Relaxed structures: Ba3Ir4Ge16

One point defect at a time was put into Ba3Ir4Ge16: Ge vacancy (site 1 of 4); Ge vacancy (site 4 of 4). The perfect cell has 46 atoms. Its lattice was held, and the atoms relaxed.

A neutral Ge vacancy (site 1 of 4) in Ba3Ir4Ge16 (Fmmm), 46-atom cell, relaxed in r2SCAN:
{"group": "Amm2", "cell": {"a": 9.281, "b": 9.281, "c": 22.322}, "sites": [["Ba", "2a", 0, 0, 0.9992], ["Ba", "2b", 0.5, 0, 0.4998], ["Ba", "8f", 0.2494, 0.2492, 0.2506], ["Ge", "2a", 0, 0, 0.3051], ["Ge", "2a", 0, 0, 0.6912], ["Ge", "2a", 0, 0, 0.8031], ["Ge", "2b", 0.5, 0, 0.1912], ["Ge", "2b", 0.5, 0, 0.3039], ["Ge", "2b", 0.5, 0, 0.6985], ["Ge", "2b", 0.5, 0, 0.8099], ["Ge", "4c", 0.2421, 0, 0.8708], ["Ge", "4c", 0.2478, 0, 0.3695], ["Ge", "4c", 0.2531, 0, 0.1269], ["Ge", "4c", 0.2587, 0, 0.6315], ["Ge", "4d", 0, 0.2463, 0.627], ["Ge", "4d", 0, 0.2482, 0.3688], ["Ge", "4e", 0.5, 0.2413, 0.6317], ["Ge", "4e", 0.5, 0.2426, 0.3711], ["Ge", "8f", 0.1369, 0.1369, 0.5], ["Ge", "8f", 0.3635, 0.1365, 0.0004], ["Ir", "8f", 0.249, 0.2494, 0.0899], ["Ir", "8f", 0.25, 0.2491, 0.9108]]}

A neutral Ge vacancy (site 1 of 4) in Ba3Ir4Ge16 (Fmmm), 46-atom cell, relaxed in PBEsol:
{"group": "Amm2", "cell": {"a": 9.232, "b": 9.232, "c": 22.164}, "sites": [["Ba", "2a", 0, 0, 0.9992], ["Ba", "2b", 0.5, 0, 0.4997], ["Ba", "8f", 0.2509, 0.2491, 0.7508], ["Ge", "2a", 0, 0, 0.2994], ["Ge", "2a", 0, 0, 0.6908], ["Ge", "2a", 0, 0, 0.8033], ["Ge", "2b", 0.5, 0, 0.191], ["Ge", "2b", 0.5, 0, 0.304], ["Ge", "2b", 0.5, 0, 0.6981], ["Ge", "2b", 0.5, 0, 0.8104], ["Ge", "4c", 0.2415, 0, 0.871], ["Ge", "4c", 0.2466, 0, 0.1295], ["Ge", "4c", 0.2468, 0, 0.3683], ["Ge", "4c", 0.2572, 0, 0.6309], ["Ge", "4d", 0, 0.2465, 0.1297], ["Ge", "4d", 0, 0.2471, 0.3675], ["Ge", "4e", 0.5, 0.2419, 0.3714], ["Ge", "4e", 0.5, 0.243, 0.6312], ["Ge", "8f", 0.1369, 0.1372, 0.5003], ["Ge", "8f", 0.363, 0.1367, 0.0004], ["Ir", "8f", 0.2489, 0.2491, 0.0903], ["Ir", "8f", 0.2494, 0.2498, 0.9104]]}

A neutral Ge vacancy (site 4 of 4) in Ba3Ir4Ge16 (Fmmm), 46-atom cell, relaxed in r2SCAN:
45
Lattice="-6.5629 6.5629 0 -6.5629 -6.5629 0 3.2814 3.2814 11.1611" pbc="T T T"
Ge -8.055 -3.283 0.02
Ge -5.096 -3.296 0.015
Ge -9.846 -1.492 0.02
Ba -6.563 0 0.018
Ge -9.859 1.467 0.015
Ge -3.285 1.472 0.047
Ge -5.091 3.277 0.047
Ir -6.568 -3.265 2.032
Ir -3.2 -0.082 1.964
Ir -9.828 -0.005 2.032
Ir -6.644 3.363 1.964
Ge -4.96 -1.515 2.833
Ge -8.078 1.603 2.833
Ge -4.948 -4.948 2.945
Ge -8.157 -1.595 2.935
Ge -1.631 1.597 2.853
Ge -4.966 4.932 2.853
Ge -1.609 -1.609 2.995
Ge -3.273 3.29 4.171
Ge -3.283 -3.283 4.3
Ge -6.558 0.005 4.293
Ge 0.015 0.015 4.409
Ba -3.28 -0.009 5.584
Ba -6.572 3.283 5.584
Ba 0.013 3.278 5.609
Ba -3.285 6.576 5.609
Ge -3.29 3.273 6.698
Ge -3.281 -3.281 6.81
Ge -6.566 -0.003 6.811
Ge 0.013 0.013 6.915
Ge -4.885 1.678 8.223
Ge -1.687 4.876 8.237
Ge -4.898 -1.668 8.282
Ge -1.679 -1.679 8.26
Ge -8.231 1.665 8.282
Ge -1.7 1.689 8.263
Ge 1.691 1.691 8.287
Ge -4.874 4.863 8.263
Ir -3.296 0.007 9.178
Ir -6.556 3.267 9.178
Ir -0.016 3.285 9.181
Ir -3.278 6.547 9.181
Ge -0.009 1.771 11.144
Ge -4.791 6.554 11.144
Ba -3.266 -3.266 11.153

A neutral Ge vacancy (site 4 of 4) in Ba3Ir4Ge16 (Fmmm), 46-atom cell, relaxed in PBEsol:
45
Lattice="-6.5282 6.5282 0 -6.5282 -6.5282 0 3.2641 3.2641 11.0818" pbc="T T T"
Ge -8.011 -3.269 0.021
Ge -5.068 -3.274 0.017
Ge -9.798 -1.483 0.021
Ba -6.532 -0.003 0.02
Ge -9.803 1.46 0.017
Ge -3.271 1.458 0.048
Ge -5.07 3.257 0.048
Ir -6.533 -3.25 2.022
Ir -3.198 -0.066 1.974
Ir -9.778 -0.005 2.022
Ir -6.594 3.33 1.974
Ge -4.937 -1.52 2.827
Ge -8.048 1.592 2.827
Ge -1.612 1.583 2.842
Ge -4.945 4.916 2.842
Ge -4.924 -4.924 2.924
Ge -8.114 -1.586 2.916
Ge -1.593 -1.593 2.972
Ge -3.301 3.228 4.112
Ge -3.265 -3.265 4.256
Ge -6.486 0.042 4.255
Ge 0.018 0.018 4.377
Ba -3.254 -0.019 5.555
Ba -6.547 3.274 5.555
Ba 0.009 3.264 5.566
Ba -3.265 6.537 5.566
Ge -3.277 3.252 6.634
Ge -3.265 -3.265 6.759
Ge -6.529 -0.001 6.762
Ge 0.016 0.016 6.874
Ge -4.876 -1.656 8.216
Ge -1.669 -1.669 8.202
Ge -8.184 1.652 8.216
Ge -4.858 1.671 8.156
Ge -1.693 1.684 8.198
Ge 1.683 1.683 8.223
Ge -4.844 4.835 8.198
Ge -1.679 4.85 8.161
Ir -3.276 0.008 9.108
Ir -6.52 3.252 9.108
Ir -0.017 3.269 9.108
Ir -3.259 6.511 9.108
Ba -3.249 -3.249 11.07
Ge -0.006 1.774 11.074
Ge -4.754 6.522 11.074
